Magnetic moments of ScFe2Al10 (Cmcm)

The starting structure is that of LuOs2Al10 (Cmcm), with Os replaced by Fe, and Lu replaced by Sc.

Method
VASP relaxed the atoms and the lattice in PBE, with PBE PAW potentials (Al, Sc_sv, Fe_pv), a 520 eV cutoff, Gaussian smearing of 0.1 eV and 4×4×3 k-points along the computed cell's own vectors. The spins are collinear and spin–orbit coupling is left out, so no moment has an orbital part. An atom's moment is the part within a sphere round it, so the atoms' moments needn't add up to the cell's.

Computing times, on virtual CPUs of a shared server
Method | k-points | Work | Runs | Total CPU time
PBE (VASP) | 4×4×3 | 1 cell of 26 atoms, relaxed | 4 | 96 min
A total includes any relaxation, mostly from another method's geometry, and further runs for band edges, spin states, other properties or references, whose cells and meshes can differ.

The PBE formation energy is against the pure elements, each relaxed by the same method, and has no fitted corrections. In a test on known compounds, such values lay typically 0.05 eV per atom from measured enthalpies, and over 0.18 in one case of ten. It doesn't show whether the crystal is stable against other compounds.

Structure
The crystal is orthorhombic, Cmcm (No. 63), with a = 8.889 Å, b = 10.050 Å, c = 8.884 Å. These and the sites are of the conventional cell, and the computed one has 26 atoms.

Element | Site | Position | Spin moment in PBE (μB)
Al | 8g | 0.1531, 0.3705, 1/4 | 0.00
Al | 8f | 0, 0.6277, 0.0458 | 0.00
Al | 8g | 0.2788, 0.1411, 1/4 | 0.00
Al | 8f | 0, 0.1515, 0.0958 | 0.00
Al | 8e | 0.2276, 0, 0 | 0.00
Sc | 4c | 0, 0.1314, 3/4 | 0.00
Fe | 8d | 1/4, 1/4, 0 | 0.00

Results
Property | Method and value
Net spin moment of the 26-atom cell | PBE gives 0.00 μB
Formation energy | PBE gives −0.327 eV/atom
Volume | PBE gives 15.26 Å³ per atom

In PBE the state given has no atom with a moment of 0.1 μB or more, and no gap or one of under 0.1 eV. Its spins started with sizes of 3 μB on Fe. The crystal was first relaxed from a start with parallel spins, and two other patterns of signs were then tried at that geometry. Both ended with much the same moments as the first. An order that wasn't tried may lie lower. The relaxation kept the symmetry of the atoms and their starting spins. Any distortions of under 0.02 Å were then averaged out.